Relaxed structures: ZnCl2

Sheets with different numbers of (0001) layers were taken from layered ZnCl2, stacked as in the bulk. Each sheet stands free in vacuum, and its atoms and in-plane lattice relaxed.

A sheet of ZnCl2 (R-3m), 1 layer, relaxed in PBE+D3(BJ) (Quantum ESPRESSO):
3
Lattice="3.5515 0 0 -1.7757 3.0757 0 0 0 15.7457" pbc="T T F"
Cl 1.776 1.025 6.491
Zn 0 0 7.873
Cl 0 2.05 9.254

A sheet of ZnCl2 (R-3m), 2 layers, relaxed in PBE+D3(BJ) (Quantum ESPRESSO):
6
Lattice="3.5526 0 0 -1.7763 3.0767 0 0 0 21.5733" pbc="T T F"
Cl 1.776 1.026 6.475
Zn 0 0 7.857
Cl 0 2.051 9.231
Cl 0 0 12.342
Zn 0 2.051 13.717
Cl 1.776 1.026 15.098

A sheet of ZnCl2 (R-3m), 4 layers, relaxed in PBE+D3(BJ) (Quantum ESPRESSO):
12
Lattice="3.5503 0 0 -1.7752 3.0747 0 0 0 33.2286" pbc="T T F"
Cl 1.775 1.025 6.472
Zn 0 0 7.853
Cl 0 2.05 9.23
Cl 0 0 12.338
Zn 0 2.05 13.714
Cl 1.775 1.025 15.086
Cl 0 2.05 18.142
Zn 1.775 1.025 19.515
Cl 0 0 20.89
Cl 1.775 1.025 23.998
Zn 0 0 25.376
Cl 0 2.05 26.756
